Crystal record: Cu2NiSiS4 (I-42m)

Cu2NiSiS4 was built from Cu2CoSiS4 (I-42m) by replacing Co by Ni.

r2SCAN: meta-GGA DFT (our DFT code), gave the structure
PBEsol: plane-wave DFT (our DFT code), relaxed for itself
SevenNet-l3i5: machine-learned potential, relaxed for itself

Computing times, on virtual CPUs of a shared AMD EPYC server
Method | k-points | One run
r2SCAN (our DFT code) | 11×11×11 | 3.1 min on 2 CPUs
PBEsol (our DFT code) | 11×11×11 | 3.6 min on 1 CPU
rMS-RPBEl (VASP) | 11×11×11 | not given
r2SCAN (our DFT code, second run) | 11×11×11 | 2.9 min on 1 CPU
HSE06 (VASP) | 6×6×6 | not given
SevenNet-l3i5 | n/a | under 1 s on 1 CPU
PBEsol+DMFT (w2dynamics) | 8×8×8 | not given
One run is the wall time to compute the 8-atom cell from scratch, at fixed geometry with those k-points, plus any analysis of its bands, orbitals and charges, which differs between methods. DMFT's k-points and times are for primitive cells, which can have fewer atoms, and one run covers its bands and all the iterations of its loop.

r2SCAN tends to overstate a metal's moments. The formation energy's elemental references include the S8 molecule. Bulk Cu2NiSiS4 was computed with parallel spins. At its relaxed geometry under PBEsol, the lower of two antiparallel starts ends about 20 meV per magnetic atom lower, so the moment, gap and stability given are not the ground state's. That test may not hold for r2SCAN, which finds much larger moments.

Property | Method and value
Formation energy (eV/atom) | r2SCAN gives −0.544, PBEsol gives −0.456, SevenNet-l3i5 gives −0.413
Spin moment per atom (μB) | r2SCAN gives 0.24, PBEsol gives 0.11
Volume per atom (Å³) | r2SCAN gives 17.28, PBEsol gives 16.64, SevenNet-l3i5 gives 17.47
Bulk modulus (GPa) | PBEsol gives 95, SevenNet-l3i5 gives 84

It has no band gap in r2SCAN, and the states at the Fermi level are mainly Ni d, S p and Cu d. The hybrid HSE06 in our DFT code has no result, as its electronic state failed the program's own checks. The hybrid HISS in our DFT code has no result, as its electronic state failed the program's own checks. Dynamical mean-field theory (PBEsol+DMFT in w2dynamics; U = 8.5 eV and J = 0.93 eV on Ni d; a static U of 3 eV on S p) describes the paramagnet at 600 K. Such results depend on U and J, and some true Mott insulators stay metals. The paramagnet is a Fermi liquid. It has a mass enhancement of 1.6 and no large unscreened d moment.

At 0 K, r2SCAN finds it unstable in this magnetic order, though PBEsol finds no imaginary vibration at the zone centre.

The crystal is tetragonal (I-42m). Its primitive cell in fractional coordinates:
a, b, c = 6.306, 6.306, 6.306 Å; α, β, γ = 131.38°, 131.38°, 71.21°
Si 0.5 0.5 0
S 0.1398 0.6214 0
S 0.3786 0.3786 0.5184
S 0.6214 0.1398 0
S 0.8602 0.8602 0.4816
Ni 0 0 0
Cu 0.25 0.75 0.5
Cu 0.75 0.25 0.5